Relaxed structures: HfTiInAl

In HfTiInAl, one Hf atom in 8 was replaced by Zr or Nb. All runs used one cell of 32 atoms, in which the atoms and the lattice relaxed.

HfTiInAl (P4mm), relaxed in SG4 (VASP):
{"group": "P4mm", "cell": {"a": 2.958, "c": 8.405}, "sites": [["Al", "1b", 0.5, 0.5, 0.7611], ["Hf", "1a", 0, 0, 0.003], ["In", "1b", 0.5, 0.5, 0.282], ["Ti", "1a", 0, 0, 0.5401]]}

HfTiInAl (P4mm), relaxed in r2SCAN+D3(BJ)-ATM (our DFT code):
{"group": "P4mm", "cell": {"a": 2.961, "c": 8.451}, "sites": [["Al", "1b", 0.5, 0.5, 0.7614], ["Hf", "1a", 0, 0, 0.0019], ["In", "1b", 0.5, 0.5, 0.2821], ["Ti", "1a", 0, 0, 0.541]]}

HfTiInAl (P4mm), relaxed in HSE06 (our DFT code):
{"group": "P4mm", "cell": {"a": 2.97, "c": 8.522}, "sites": [["Al", "1b", 0.5, 0.5, 0.7609], ["Hf", "1a", 0, 0, 0.0013], ["In", "1b", 0.5, 0.5, 0.2826], ["Ti", "1a", 0, 0, 0.5415]]}

Zr substituting for Hf in HfTiInAl (P4mm), 1 in 8, relaxed in r2SCAN (our DFT code):
{"group": "I4mm", "cell": {"a": 8.414, "c": 16.98}, "sites": [["Al", "8d", 0, 0.2503, 0.6194], ["Al", "8d", 0, 0.2513, 0.1194], ["Hf", "2a", 0, 0, 0.4994], ["Hf", "4b", 0, 0.5, 0.499], ["Hf", "8c", 0.249, 0.249, 0.4991], ["In", "8d", 0, 0.2497, 0.3588], ["In", "8d", 0, 0.2505, 0.8589], ["Ti", "2a", 0, 0, 0.2287], ["Ti", "2a", 0, 0, 0.7298], ["Ti", "4b", 0, 0.5, 0.2297], ["Ti", "8c", 0.2499, 0.2499, 0.7294], ["Zr", "2a", 0, 0, 0.9987]]}

Zr substituting for Hf in HfTiInAl (P4mm), 1 in 8, relaxed in PBEsol (our DFT code):
{"group": "I4mm", "cell": {"a": 8.362, "c": 16.807}, "sites": [["Al", "8d", 0, 0.2502, 0.6196], ["Al", "8d", 0, 0.251, 0.1196], ["Hf", "2a", 0, 0, 0.4989], ["Hf", "4b", 0, 0.5, 0.4986], ["Hf", "8c", 0.249, 0.249, 0.4986], ["In", "8d", 0, 0.2497, 0.3587], ["In", "8d", 0, 0.2504, 0.8589], ["Ti", "2a", 0, 0, 0.2291], ["Ti", "2a", 0, 0, 0.7302], ["Ti", "4b", 0, 0.5, 0.23], ["Ti", "8c", 0.2498, 0.2498, 0.7299], ["Zr", "2a", 0, 0, 0.9982]]}

Zr substituting for Hf in HfTiInAl (P4mm), 1 in 8, relaxed in SG4 (VASP):
{"group": "I4mm", "cell": {"a": 8.373, "c": 16.813}, "sites": [["Al", "8d", 0, 0.2502, 0.6196], ["Al", "8d", 0, 0.251, 0.1196], ["Hf", "2a", 0, 0, 0.4987], ["Hf", "4b", 0, 0.5, 0.4984], ["Hf", "8c", 0.249, 0.249, 0.4985], ["In", "8d", 0, 0.2497, 0.3588], ["In", "8d", 0, 0.2504, 0.8589], ["Ti", "2a", 0, 0, 0.2292], ["Ti", "2a", 0, 0, 0.7303], ["Ti", "4b", 0, 0.5, 0.2301], ["Ti", "8c", 0.2498, 0.2498, 0.73], ["Zr", "2a", 0, 0, 0.9982]]}

Zr substituting for Hf in HfTiInAl (P4mm), 1 in 8, relaxed in r2SCAN+D3(BJ)-ATM (our DFT code):
{"group": "I4mm", "cell": {"a": 8.383, "c": 16.905}, "sites": [["Al", "8d", 0, 0.2502, 0.6195], ["Al", "8d", 0, 0.2513, 0.1195], ["Hf", "2a", 0, 0, 0.4993], ["Hf", "4b", 0, 0.5, 0.4989], ["Hf", "8c", 0.249, 0.249, 0.499], ["In", "8d", 0, 0.2497, 0.3588], ["In", "8d", 0, 0.2505, 0.8589], ["Ti", "2a", 0, 0, 0.2288], ["Ti", "2a", 0, 0, 0.7299], ["Ti", "4b", 0, 0.5, 0.2298], ["Ti", "8c", 0.2499, 0.2499, 0.7295], ["Zr", "2a", 0, 0, 0.9986]]}

Zr substituting for Hf in HfTiInAl (P4mm), 1 in 8, relaxed in HSE06 (our DFT code):
{"group": "I4mm", "cell": {"a": 8.406, "c": 17.046}, "sites": [["Al", "8d", 0, 0.2502, 0.6197], ["Al", "8d", 0, 0.2508, 0.1197], ["Hf", "2a", 0, 0, 0.4996], ["Hf", "4b", 0, 0.5, 0.4992], ["Hf", "8c", 0.2493, 0.2493, 0.4993], ["In", "8d", 0, 0.2497, 0.3585], ["In", "8d", 0, 0.2503, 0.8587], ["Ti", "2a", 0, 0, 0.2286], ["Ti", "2a", 0, 0, 0.7296], ["Ti", "4b", 0, 0.5, 0.2295], ["Ti", "8c", 0.2499, 0.2499, 0.7292], ["Zr", "2a", 0, 0, 0.9989]]}

Nb substituting for Hf in HfTiInAl (P4mm), 1 in 8, relaxed in r2SCAN (our DFT code):
{"group": "I4mm", "cell": {"a": 8.389, "c": 16.926}, "sites": [["Al", "8d", 0, 0.247, 0.1193], ["Al", "8d", 0, 0.2497, 0.6187], ["Hf", "2a", 0, 0, 0.4991], ["Hf", "4b", 0, 0.5, 0.4992], ["Hf", "8c", 0.2463, 0.2463, 0.9988], ["In", "8d", 0, 0.2484, 0.8593], ["In", "8d", 0, 0.2501, 0.3595], ["Nb", "2a", 0, 0, 0.9995], ["Ti", "2a", 0, 0, 0.2298], ["Ti", "2a", 0, 0, 0.7286], ["Ti", "4b", 0, 0.5, 0.2294], ["Ti", "8c", 0.2497, 0.2497, 0.7296]]}

Nb substituting for Hf in HfTiInAl (P4mm), 1 in 8, relaxed in PBEsol (our DFT code):
{"group": "I4mm", "cell": {"a": 8.339, "c": 16.754}, "sites": [["Al", "8d", 0, 0.2472, 0.1194], ["Al", "8d", 0, 0.2498, 0.6188], ["Hf", "2a", 0, 0, 0.4986], ["Hf", "4b", 0, 0.5, 0.4987], ["Hf", "8c", 0.2463, 0.2463, 0.9984], ["In", "8d", 0, 0.2484, 0.8592], ["In", "8d", 0, 0.2501, 0.3594], ["Nb", "2a", 0, 0, 0.9993], ["Ti", "2a", 0, 0, 0.23], ["Ti", "2a", 0, 0, 0.7291], ["Ti", "4b", 0, 0.5, 0.2297], ["Ti", "8c", 0.2497, 0.2497, 0.73]]}

Nb substituting for Hf in HfTiInAl (P4mm), 1 in 8, relaxed in SG4 (VASP):
{"group": "I4mm", "cell": {"a": 8.349, "c": 16.761}, "sites": [["Al", "8d", 0, 0.247, 0.1194], ["Al", "8d", 0, 0.2498, 0.6188], ["Hf", "2a", 0, 0, 0.4984], ["Hf", "4b", 0, 0.5, 0.4986], ["Hf", "8c", 0.2462, 0.2462, 0.9982], ["In", "8d", 0, 0.2483, 0.8592], ["In", "8d", 0, 0.2502, 0.3595], ["Nb", "2a", 0, 0, 0.9992], ["Ti", "2a", 0, 0, 0.2302], ["Ti", "2a", 0, 0, 0.7292], ["Ti", "4b", 0, 0.5, 0.2298], ["Ti", "8c", 0.2497, 0.2497, 0.7301]]}

Nb substituting for Hf in HfTiInAl (P4mm), 1 in 8, relaxed in r2SCAN+D3(BJ)-ATM (our DFT code):
{"group": "I4mm", "cell": {"a": 8.359, "c": 16.852}, "sites": [["Al", "8d", 0, 0.2471, 0.1194], ["Al", "8d", 0, 0.2497, 0.6187], ["Hf", "2a", 0, 0, 0.499], ["Hf", "4b", 0, 0.5, 0.4991], ["Hf", "8c", 0.2464, 0.2464, 0.9987], ["In", "8d", 0, 0.2485, 0.8592], ["In", "8d", 0, 0.2501, 0.3595], ["Nb", "2a", 0, 0, 0.9995], ["Ti", "2a", 0, 0, 0.2298], ["Ti", "2a", 0, 0, 0.7287], ["Ti", "4b", 0, 0.5, 0.2294], ["Ti", "8c", 0.2497, 0.2497, 0.7297]]}

Nb substituting for Hf in HfTiInAl (P4mm), 1 in 8, relaxed in HSE06 (our DFT code):
{"group": "I4mm", "cell": {"a": 8.38, "c": 16.987}, "sites": [["Al", "8d", 0, 0.2462, 0.1197], ["Al", "8d", 0, 0.2494, 0.619], ["Hf", "2a", 0, 0, 0.4994], ["Hf", "4b", 0, 0.5, 0.4992], ["Hf", "8c", 0.2459, 0.2459, 0.9989], ["In", "8d", 0, 0.2483, 0.859], ["In", "8d", 0, 0.2503, 0.3592], ["Nb", "2a", 0, 0, 0.9992], ["Ti", "2a", 0, 0, 0.2301], ["Ti", "2a", 0, 0, 0.7284], ["Ti", "4b", 0, 0.5, 0.2293], ["Ti", "8c", 0.2497, 0.2497, 0.7295]]}
